Li2HgGeO4 (C2221)

The starting structure is that of LiAlO2 (P4_12_12), with Al replaced by equal parts of Hg and Ge in one ordered arrangement.

Method
The geometry is from PBEsol (Quantum ESPRESSO, 40 Ry cutoff) under symmetry constraints. Single-point runs followed with the hybrid HSE06@PBE (GPAW). Values from the machine-learned potential SevenNet-0+D3(BJ) follow a separate relaxation.

Computing times, on virtual CPUs of a shared server
Method | k-points | One run
PBEsol (Quantum ESPRESSO) | 5×5×4 | not given
MS2 (GPAW) | 5×5×4 | 20 min on 8 CPUs
HSE06@PBE (GPAW) | 3×3×2 | 3.2 min on 4 CPUs
SevenNet-0+D3(BJ) | n/a | under 1 s on 1 CPU
One run is the wall time to compute the 16-atom cell from scratch, at fixed geometry with those k-points, plus any analysis of its bands, orbitals and charges, which differs between methods.

Spin-orbit coupling is left out of the properties listed below, though the crystal holds Hg.

Structure
The crystal is orthorhombic (C2221). Its primitive cell in POSCAR format:
Li2HgGeO4
1.0
-4.1312 3.7672 0
4.1312 3.7672 0
0 0 -6.4725
Li O Ge Hg
4 8 2 2
Direct
0.6829 0.6829 0
0.8108 0.1892 0.25
0.3171 0.3171 0.5
0.1892 0.8108 0.75
0.6435 0.3165 0.025
0.1722 0.2263 0.2261
0.7737 0.8278 0.2739
0.8278 0.7737 0.7261
0.2263 0.1722 0.7739
0.3165 0.6435 0.975
0.6835 0.3565 0.475
0.3565 0.6835 0.525
0.6719 0.6719 0.5
0.3281 0.3281 0
0.1817 0.8183 0.25
0.8183 0.1817 0.75

Properties
Method | Band gap (eV) | Formation energy (eV/atom) | Volume per atom (Å³) | Bulk modulus (GPa)
PBEsol | 1.51 | −1.576 | 12.59 | 69
HSE06@PBE | 3.00 | n/a | n/a | n/a
SevenNet-0+D3(BJ) | n/a | −1.616 | 12.78 | 69

In PBEsol the gap is nearly direct; the valence edge is mainly O p.

Stability
At 0 K, PBEsol finds no imaginary vibration at the zone centre.